Relaxed structures: CsO2

Hydrostatic pressure was applied to CsO2. The atoms and the lattice relaxed at each pressure.

CsO2 (I4/mmm), relaxed in PBE (VASP):
{"group": "I4/mmm", "cell": {"a": 4.463, "c": 7.35}, "sites": [["Cs", "2a", 0, 0, 0], ["O", "4e", 0, 0, 0.4081]]}

CsO2 (I4/mmm), relaxed in revPBE (SIESTA):
{"group": "I4/mmm", "cell": {"a": 4.545, "c": 7.677}, "sites": [["Cs", "2a", 0, 0, 0], ["O", "4e", 0, 0, 0.4109]]}

CsO2 (I4/mmm), at 0.5 GPa, relaxed in PBE (VASP):
{"group": "I4/mmm", "cell": {"a": 4.421, "c": 7.296}, "sites": [["Cs", "2a", 0, 0, 0], ["O", "4e", 0, 0, 0.4074]]}

CsO2 (I4/mmm), at 0.5 GPa, relaxed in PBEsol (Quantum ESPRESSO):
{"group": "I4/mmm", "cell": {"a": 4.28, "c": 7.087}, "sites": [["Cs", "2a", 0, 0, 0], ["O", "4e", 0, 0, 0.4059]]}

CsO2 (I4/mmm), at 1 GPa, relaxed in PBE (VASP):
{"group": "I4/mmm", "cell": {"a": 4.384, "c": 7.249}, "sites": [["Cs", "2a", 0, 0, 0], ["O", "4e", 0, 0, 0.4069]]}

CsO2 (I4/mmm), at 1 GPa, relaxed in PBEsol (Quantum ESPRESSO):
{"group": "I4/mmm", "cell": {"a": 4.251, "c": 7.051}, "sites": [["Cs", "2a", 0, 0, 0], ["O", "4e", 0, 0, 0.4054]]}

CsO2 (I4/mmm), at 1.5 GPa, relaxed in PBE (VASP):
{"group": "I4/mmm", "cell": {"a": 4.352, "c": 7.206}, "sites": [["Cs", "2a", 0, 0, 0], ["O", "4e", 0, 0, 0.4064]]}

CsO2 (I4/mmm), at 1.5 GPa, relaxed in PBEsol (Quantum ESPRESSO):
{"group": "I4/mmm", "cell": {"a": 4.225, "c": 7.018}, "sites": [["Cs", "2a", 0, 0, 0], ["O", "4e", 0, 0, 0.405]]}

CsO2 (I4/mmm), at 2 GPa, relaxed in PBE (VASP):
{"group": "I4/mmm", "cell": {"a": 4.322, "c": 7.168}, "sites": [["Cs", "2a", 0, 0, 0], ["O", "4e", 0, 0, 0.4059]]}

CsO2 (I4/mmm), at 2 GPa, relaxed in PBEsol (Quantum ESPRESSO):
{"group": "I4/mmm", "cell": {"a": 4.201, "c": 6.988}, "sites": [["Cs", "2a", 0, 0, 0], ["O", "4e", 0, 0, 0.4047]]}

CsO2 (I4/mmm), at 2 GPa, relaxed in revPBE (SIESTA):
{"group": "I4/mmm", "cell": {"a": 4.39, "c": 7.388}, "sites": [["Cs", "2a", 0, 0, 0], ["O", "4e", 0, 0, 0.4077]]}
